Relaxed structures: BiVO4

Films of BiVO4 with (001) faces were cut to different thicknesses. Each has the bulk's composition, and bare surfaces. The in-plane lattice was held at the bulk's, and all atoms relaxed.

The (001) surface of BiVO4 (I41/a), 5.8 Å film, relaxed in PBEsol (GPAW):
12
Lattice="5.1081 0 0 0 5.1081 0 0 0 17.7275" pbc="T T F"
O 4.383 1.419 6.582
O 0.725 3.689 6.582
V 0 2.554 7.538
Bi 2.554 0 7.559
O 1.345 1.705 8.426
O 3.763 3.403 8.426
O 3.763 0.849 9.301
O 1.345 4.259 9.301
V 0 0 10.19
Bi 2.554 2.554 10.169
O 0.725 1.135 11.146
O 4.383 3.973 11.146
